Relaxed structures: Ti4C

Films of Ti4C with (10-11) faces were cut to different thicknesses. Each has the bulk's composition, and bare surfaces. The in-plane lattice was held at the bulk's, and all atoms relaxed.

Ti4C (R-3m), relaxed in r2SCAN:
{"group": "R-3m", "cell": {"a": 3.004, "c": 28.86}, "sites": [["C", "3a", 0, 0, 0], ["Ti", "6c", 0, 0, 0.2056], ["Ti", "6c", 0, 0, 0.3744]]}

Ti4C (R-3m), relaxed in PBEsol:
{"group": "R-3m", "cell": {"a": 2.975, "c": 28.484}, "sites": [["C", "3a", 0, 0, 0], ["Ti", "6c", 0, 0, 0.2054], ["Ti", "6c", 0, 0, 0.3749]]}

The (10-11) surface of Ti4C (R-3m), 5.1 Å film, relaxed in r2SCAN:
10
Lattice="3.0039 0 0 -1.5019 9.6571 0 0 0 17.4895" pbc="T T F"
Ti 0 4.685 6.854
Ti 1.502 7.628 7.083
C 0 8.987 7.421
Ti 0 0.673 7.998
Ti 1.502 3.181 8.608
Ti 1.502 5.771 8.882
Ti 0 8.279 9.491
C 1.502 9.622 10.069
Ti 1.502 1.324 10.406
Ti 0 4.266 10.635

The (10-11) surface of Ti4C (R-3m), 5.1 Å film, relaxed in PBEsol:
10
Lattice="2.9747 0 0 -1.4873 9.5333 0 0 0 17.4895" pbc="T T F"
Ti 0 4.628 6.882
Ti 1.487 7.536 7.064
C 0 8.886 7.422
Ti 0 0.677 8.019
Ti 1.487 3.136 8.627
Ti 1.487 5.701 8.863
Ti 0 8.16 9.47
C 1.487 9.484 10.068
Ti 1.487 1.301 10.426
Ti 0 4.209 10.608

The (10-11) surface of Ti4C (R-3m), 7.7 Å film, relaxed in r2SCAN:
15
Lattice="3.0039 0 0 -1.5019 9.6571 0 0 0 20.0553" pbc="T T F"
Ti 1.502 8.07 6.677
Ti 0 3.671 7.195
C 0 9.276 7.299
Ti 1.502 5.733 8.208
Ti 0 0.781 8.277
Ti 0 8.049 9.126
Ti 1.502 3.267 9.465
C 1.502 9.187 10.028
Ti 0 5.45 10.59
Ti 1.502 0.668 10.93
Ti 0 2.984 11.847
Ti 1.502 7.936 11.778
C 0 9.098 12.756
Ti 1.502 5.045 12.86
Ti 0 0.646 13.378

The (10-11) surface of Ti4C (R-3m), 7.7 Å film, relaxed in PBEsol:
15
Lattice="2.9747 0 0 -1.4873 9.5333 0 0 0 20.0553" pbc="T T F"
Ti 1.487 7.949 6.69
Ti 0 3.583 7.244
C 0 9.152 7.316
Ti 1.487 5.632 8.208
Ti 0 0.763 8.291
Ti 0 7.931 9.126
Ti 1.487 3.215 9.491
C 1.487 9.069 10.028
Ti 0 5.39 10.564
Ti 1.487 0.674 10.929
Ti 0 2.973 11.847
Ti 1.487 7.842 11.765
C 0 8.986 12.739
Ti 1.487 5.022 12.811
Ti 0 0.656 13.365

The (10-11) surface of Ti4C (R-3m), 10.3 Å film, relaxed in r2SCAN:
20
Lattice="3.0039 0 0 -1.5019 9.6571 0 0 0 22.6211" pbc="T T F"
Ti 1.502 8.005 6.647
Ti 0 3.59 7.255
C 0 9.22 7.252
Ti 0 0.72 8.222
Ti 1.502 5.68 8.21
Ti 0 7.996 9.08
Ti 1.502 3.148 9.472
C 1.502 9.172 9.991
Ti 0 5.342 10.5
Ti 1.502 0.608 10.934
Ti 1.502 7.874 11.687
Ti 0 3.14 12.121
C 0 8.967 12.63
Ti 1.502 5.334 13.149
Ti 0 0.485 13.541
Ti 1.502 2.802 14.411
Ti 0 7.761 14.399
Ti 0 4.891 15.366
C 1.502 8.919 15.369
Ti 1.502 0.477 15.974

The (10-11) surface of Ti4C (R-3m), 10.3 Å film, relaxed in PBEsol:
20
Lattice="2.9747 0 0 -1.4873 9.5333 0 0 0 22.6211" pbc="T T F"
Ti 1.487 7.861 6.673
Ti 0 3.492 7.326
C 0 9.074 7.281
Ti 0 0.684 8.243
Ti 1.487 5.564 8.234
Ti 0 7.857 9.097
Ti 1.487 3.071 9.528
C 1.487 9.032 9.998
Ti 0 5.254 10.507
Ti 1.487 0.601 10.928
Ti 1.487 7.772 11.694
Ti 0 3.119 12.115
C 0 8.874 12.624
Ti 1.487 5.302 13.093
Ti 0 0.516 13.525
Ti 1.487 2.809 14.387
Ti 0 7.689 14.378
Ti 0 4.881 15.296
C 1.487 8.832 15.34
Ti 1.487 0.512 15.948
